Crystal record: Ca3SeTe2 (P-3m1)

This crystal was modelled from Ba3SeTe2 (P-3m1) by replacing Ba by Ca.

VASP relaxed the cell in r2SCAN, with PBE PAW potentials (Ca_sv, Se, Te), a 520 eV cutoff, Gaussian smearing of 0.02 eV. That geometry also served for the hybrid HSE06 (VASP).

Computing times, on virtual CPUs of a shared Intel Xeon server
Method | k-points | One run
r2SCAN (VASP) | 7×7×2 | 2.3 min on 1 CPU
MS0 (VASP) | 7×7×2 | 3.7 min on 1 CPU
PBE0 (VASP) | 4×4×1 | 2.4 min on 1 CPU
HSE06 (VASP) | 4×4×1 | 2.7 min on 1 CPU
HSE06+BSE (VASP) | 7×7×3 | 13 min on 16 CPUs
One run is the wall time to compute the 6-atom cell from scratch, at fixed geometry with those k-points, plus any analysis of its bands, orbitals and charges, which differs between methods. The time of a method with +BSE in its name includes its semilocal bands and screening, but not the run whose gap it borrows.

Spin-orbit coupling is left out of the gap, though the crystal holds Te. A mobility here is the drift mobility that phonons alone allow, with no impurities, defects or alloy disorder; a Hall mobility can be 0.6 to 2 times that. It is from the Boltzmann equation at the r2SCAN geometry, with bands fitted to a separate HSE06 run and spin–orbit coupling added. The phonons and couplings are PBEsol's, as the program for them takes no meta-GGA. The phonons are adjusted to match the speeds of sound and zone-centre vibrations of r2SCAN (VASP), and PBEsol's permittivity is lowered by a rule tuned to measured ones. In tests with r2SCAN the mobility was 0.7 to 1.2 times the highest measured one for the purest crystals (Si, Ge, GaAs and InP). Across 33 crystals this ratio was typically 1.3, as it was with PBEsol, and between 0.8 and 5 in four cases out of five. A change of under about 10% can be numerical.

The crystal is trigonal, P-3m1 (No. 164), with a = 4.409 Å, c = 10.832 Å. Its sites are Se 1b (0, 0, 1/2); Te 2d (2/3, 1/3, 0.1734); Ca 1a (0, 0, 0), 2d (1/3, 2/3, 0.3473).

At 0 K, r2SCAN finds no imaginary vibration at the zone centre.

Band gap (eV): r2SCAN gives 1.94, HSE06 gives 2.34
Formation energy (eV/atom): r2SCAN gives −2.036
Volume per atom (Å³): r2SCAN gives 30.39
Electron mobility at 300 K (mean over directions), in cm²/(V s): r2SCAN gives 78.0

In r2SCAN the gap is indirect; the valence edge is mainly Te p; the conduction edge is mainly Ca d. PBEsol in the program Quantum ESPRESSO disagrees on the band gap, giving 1.29 eV. PBE0 typically makes a semiconductor's gap 0.5 eV too wide. The hybrid PBE0 in the program VASP disagrees on the band gap, giving 2.96 eV. Excitons were added by the Bethe-Salpeter equation (HSE06+BSE, in VASP), on r2SCAN bands moved rigidly to the gap of HSE06. The equation's k-mesh and limited bands can put its refractive index 5% off, or 10% near the absorption edge. HSE06's gap is often 1 to 3 eV too narrow in a wide-gap crystal, and about 1 eV in a thin film, which puts the excitons too low by as much, and an index up to 15% too high. In HSE06+BSE, the mean refractive index at 589 nm is 2.80.